Crystal record: K2CaZrO4 (F-43m)

K2CaZrO4 was built from K2MgSnO4 (F-43m; itself made from RbAlO2 by substitution) by replacing Sn by Zr, then replacing Mg by Ca.

How was it computed?
We optimised the atoms and lattice with plane-wave PBE in GPAW, keeping the symmetry. For comparison we relaxed it with the machine-learned potential MACE-MPA-0.

Computing times, on virtual CPUs of a shared server
Method | k-points | One run
PBE (GPAW) | 7×7×7 | 6.1 min on 2 CPUs
MACE-MPA-0 | n/a | under 1 s on 1 CPU
One run is the wall time to compute the 8-atom cell from scratch, at fixed geometry with those k-points, plus any analysis of its bands, orbitals and charges, which differs between methods.

A machine-learned potential finds that this structure, once disturbed, distorts and gains at least 262 meV per atom.

Where are the atoms?
The crystal is cubic (F-43m). Its primitive cell in extended XYZ format, in Å:
8
Lattice="0 4.7565 4.7565 4.7565 0 4.7565 4.7565 4.7565 0" pbc="T T T"
O 8.262 8.262 8.262
O 8.262 6.007 6.007
O 6.007 8.262 6.007
O 6.007 6.007 8.262
Ca 0 0 0
K 2.378 2.378 2.378
K 4.756 4.756 4.756
Zr 7.135 7.135 7.135

What does the calculation predict?
Method | Band gap (eV) | Formation energy (eV/atom) | Volume per atom (Å³)
PBE | 1.57 | −2.281 | 26.90
MACE-MPA-0 | n/a | n/a | 27.31

In PBE the gap is direct; the valence edge is mainly O p; the conduction edge is mainly K s and O s.

What is known of its stability?
At 0 K, MACE-MPA-0 finds it unstable, with imaginary vibration at the zone centre (down to 143i cm⁻¹).